Relaxed structures: CuAgZnGeS4

Shear strain was applied to CuAgZnGeS4 between [110] and [001]. The strain is the decrease of the right angle between them, in hundredths of a radian. Only the atoms relaxed in the strained cells.

CuAgZnGeS4 (I-4), relaxed in vdW-DF2 (VASP):
{"group": "I-4", "cell": {"a": 5.571, "c": 11.584}, "sites": [["Ag", "2d", 0, 0.5, 0.75], ["Cu", "2c", 0, 0.5, 0.25], ["Ge", "2b", 0, 0, 0.5], ["S", "8g", 0.224, 0.7409, 0.3819], ["Zn", "2a", 0, 0, 0]]}

CuAgZnGeS4 (I-4), relaxed in r2SCAN+D3(BJ) (our DFT code):
{"group": "I-4", "cell": {"a": 5.328, "c": 11.055}, "sites": [["Ag", "2d", 0, 0.5, 0.75], ["Cu", "2c", 0, 0.5, 0.25], ["Ge", "2b", 0, 0, 0.5], ["S", "8g", 0.2237, 0.7412, 0.3815], ["Zn", "2a", 0, 0, 0]]}

CuAgZnGeS4 (I-4), relaxed in HISS (our DFT code):
{"group": "I-4", "cell": {"a": 5.336, "c": 11.248}, "sites": [["Ag", "2d", 0, 0.5, 0.75], ["Cu", "2c", 0, 0.5, 0.25], ["Ge", "2b", 0, 0, 0.5], ["S", "8g", 0.2228, 0.7459, 0.3846], ["Zn", "2a", 0, 0, 0]]}

CuAgZnGeS4 (I-4), +1.12% shear strain between [110] and [001], relaxed in HSE06 (our DFT code):
8
Lattice="0.0308 5.6258 -3.7988 0.0308 5.6258 3.7988 3.7679 -5.6041 0" pbc="T T T"
Cu 1.923 2.824 -1.899
S 0.145 4.317 -1.816
S 1.978 1.325 -0.12
Ge 3.796 0.022 0.001
S 1.839 6.946 0.122
S 3.671 -1.294 1.813
Ag 1.937 2.824 1.903
Zn 3.797 0.022 3.795

CuAgZnGeS4 (I-4), +1.12% shear strain between [110] and [001], relaxed in PBEsol (our DFT code):
8
Lattice="0.0306 5.4728 -3.7744 0.0306 5.4728 3.7744 3.7437 -5.4517 0" pbc="T T T"
Cu 1.91 2.747 -1.889
S 0.147 4.155 -1.834
S 1.938 1.334 -0.127
Zn 0.003 0 -0.003
Ge 3.774 0.021 0.002
S 1.861 6.801 0.127
S 3.637 -1.302 1.833
Ag 1.919 2.747 1.891

CuAgZnGeS4 (I-4), +1.12% shear strain between [110] and [001], relaxed in r2SCAN (our DFT code):
8
Lattice="0.0308 5.5579 -3.7894 0.0308 5.5579 3.7894 3.7586 -5.5364 0" pbc="T T T"
Cu 1.918 2.79 -1.896
S 0.155 4.247 -1.826
S 1.959 1.328 -0.132
Ge 3.787 0.021 0.002
S 1.851 6.88 0.133
S 3.648 -1.297 1.824
Ag 1.931 2.79 1.899
Zn 0.031 5.558 3.786

CuAgZnGeS4 (I-4), +1.12% shear strain between [110] and [001], relaxed in vdW-DF2 (VASP):
8
Lattice="0.032 5.7918 -3.9394 0.032 5.7918 3.9394 3.9074 -5.7695 0" pbc="T T T"
Cu 1.992 2.907 -1.969
S 0.161 4.426 -1.904
S 2.034 1.382 -0.138
Ge 3.939 0.022 0.001
S 1.932 7.169 0.138
S 3.792 -1.349 1.902
Ag 2.004 2.907 1.973
Zn 0.032 5.792 3.936

CuAgZnGeS4 (I-4), +1.12% shear strain between [110] and [001], relaxed in r2SCAN+D3(BJ) (our DFT code):
8
Lattice="0.0306 5.5277 -3.7676 0.0306 5.5277 3.7676 3.7371 -5.5064 0" pbc="T T T"
Cu 1.909 2.774 -1.884
S 0.156 4.223 -1.819
S 1.942 1.322 -0.131
Ge 3.763 0.021 0.002
S 1.841 6.846 0.133
S 3.629 -1.294 1.817
Ag 1.925 2.775 1.888
Zn 3.764 0.021 3.763

CuAgZnGeS4 (I-4), +2.25% shear strain between [110] and [001], relaxed in HSE06 (our DFT code):
8
Lattice="0.062 5.6258 -3.7988 0.062 5.6258 3.7988 3.7368 -5.5821 0" pbc="T T T"
Cu 1.946 2.835 -1.9
S 0.167 4.319 -1.816
S 1.974 1.339 -0.121
Ge 3.795 0.044 0.002
S 1.866 6.954 0.122
S 3.663 -1.274 1.813
Ag 1.971 2.834 1.906
Zn 0.062 5.626 3.793

CuAgZnGeS4 (I-4), +2.25% shear strain between [110] and [001], relaxed in PBEsol (our DFT code):
8
Lattice="0.0616 5.4728 -3.7744 0.0616 5.4728 3.7744 3.7128 -5.4303 0" pbc="T T T"
Cu 1.934 2.757 -1.889
S 0.169 4.16 -1.835
S 1.934 1.346 -0.125
Ge 3.772 0.042 0.004
S 1.887 6.809 0.128
S 3.628 -1.285 1.831
Ag 1.955 2.758 1.894
Zn 0.065 5.473 3.767

CuAgZnGeS4 (I-4), +2.25% shear strain between [110] and [001], relaxed in r2SCAN (our DFT code):
8
Lattice="0.0618 5.5579 -3.7894 0.0618 5.5579 3.7894 3.7275 -5.5148 0" pbc="T T T"
Cu 1.942 2.799 -1.896
S 0.178 4.252 -1.828
S 1.953 1.341 -0.131
Ge 3.784 0.043 0.003
S 1.876 6.889 0.134
S 3.639 -1.28 1.823
Ag 1.97 2.802 1.904
Zn 3.789 0.043 3.781

CuAgZnGeS4 (I-4), +2.25% shear strain between [110] and [001], relaxed in vdW-DF2 (VASP):
8
Lattice="0.0643 5.7918 -3.9394 0.0643 5.7918 3.9394 3.8751 -5.7469 0" pbc="T T T"
Cu 2.014 2.918 -1.967
S 0.185 4.43 -1.906
S 2.031 1.394 -0.137
Ge 3.938 0.045 0.002
S 1.961 7.179 0.138
S 3.783 -1.33 1.9
Ag 2.04 2.919 1.976
Zn 3.938 0.045 3.932

CuAgZnGeS4 (I-4), +2.25% shear strain between [110] and [001], relaxed in r2SCAN+D3(BJ) (our DFT code):
8
Lattice="0.0615 5.5277 -3.7676 0.0615 5.5277 3.7676 3.7062 -5.4848 0" pbc="T T T"
Cu 1.935 2.786 -1.885
S 0.178 4.227 -1.82
S 1.936 1.336 -0.131
Ge 3.76 0.043 0.004
S 1.865 6.855 0.133
S 3.621 -1.276 1.816
Ag 1.963 2.784 1.892
Zn 3.764 0.043 3.759

CuAgZnGeS4 (I-4), +3.38% shear strain between [110] and [001], relaxed in HSE06 (our DFT code):
8
Lattice="0.0931 5.6258 -3.7988 0.0931 5.6258 3.7988 3.7057 -5.5602 0" pbc="T T T"
Cu 1.971 2.844 -1.901
S 0.19 4.322 -1.818
S 1.97 1.353 -0.118
Ge 3.793 0.065 0.003
S 1.892 6.962 0.121
S 3.653 -1.255 1.812
Ag 2.005 2.847 1.911
Zn 0.094 5.626 3.79

CuAgZnGeS4 (I-4), +3.38% shear strain between [110] and [001], relaxed in PBEsol (our DFT code):
8
Lattice="0.0925 5.4728 -3.7744 0.0925 5.4728 3.7744 3.6819 -5.409 0" pbc="T T T"
Cu 1.958 2.768 -1.89
S 0.19 4.163 -1.837
S 1.93 1.36 -0.124
Ge 3.77 0.063 0.005
S 1.913 6.818 0.128
S 3.619 -1.268 1.831
Ag 1.991 2.769 1.898
Zn 0.096 5.474 3.762

CuAgZnGeS4 (I-4), +3.38% shear strain between [110] and [001], relaxed in r2SCAN (our DFT code):
8
Lattice="0.0929 5.5579 -3.7894 0.0929 5.5579 3.7894 3.6965 -5.4931 0" pbc="T T T"
Cu 1.967 2.81 -1.896
S 0.201 4.256 -1.83
S 1.948 1.355 -0.13
Ge 3.781 0.064 0.005
S 1.9 6.897 0.134
S 3.632 -1.263 1.822
Ag 2.009 2.812 1.909
Zn 3.787 0.066 3.776

CuAgZnGeS4 (I-4), +3.38% shear strain between [110] and [001], relaxed in vdW-DF2 (VASP):
8
Lattice="0.0965 5.7918 -3.9394 0.0965 5.7918 3.9394 3.8429 -5.7243 0" pbc="T T T"
Cu 2.037 2.929 -1.965
S 0.208 4.432 -1.907
S 2.028 1.407 -0.136
Ge 3.937 0.067 0.004
S 1.989 7.189 0.138
S 3.775 -1.31 1.899
Ag 2.076 2.932 1.978
Zn 3.937 0.068 3.928

CuAgZnGeS4 (I-4), +3.38% shear strain between [110] and [001], relaxed in r2SCAN+D3(BJ) (our DFT code):
8
Lattice="0.0923 5.5277 -3.7676 0.0923 5.5277 3.7676 3.6753 -5.4633 0" pbc="T T T"
Cu 1.959 2.795 -1.886
S 0.201 4.232 -1.822
S 1.93 1.349 -0.129
Ge 3.757 0.064 0.006
S 1.889 6.863 0.133
S 3.612 -1.26 1.815
Ag 2.003 2.797 1.897
Zn 3.763 0.065 3.754

CuAgZnGeS4 (I-4), +3.38% shear strain between [110] and [001], relaxed in HISS (our DFT code):
8
Lattice="0.0925 5.6245 -3.7732 0.0925 5.6245 3.7732 3.6807 -5.559 0" pbc="T T T"
Cu 1.958 2.844 -1.887
S 0.187 4.334 -1.804
S 1.958 1.34 -0.116
Ge 3.767 0.065 0.002
S 1.875 6.947 0.119
S 3.632 -1.24 1.796
Ag 1.992 2.846 1.899
Zn 0.093 5.625 3.764
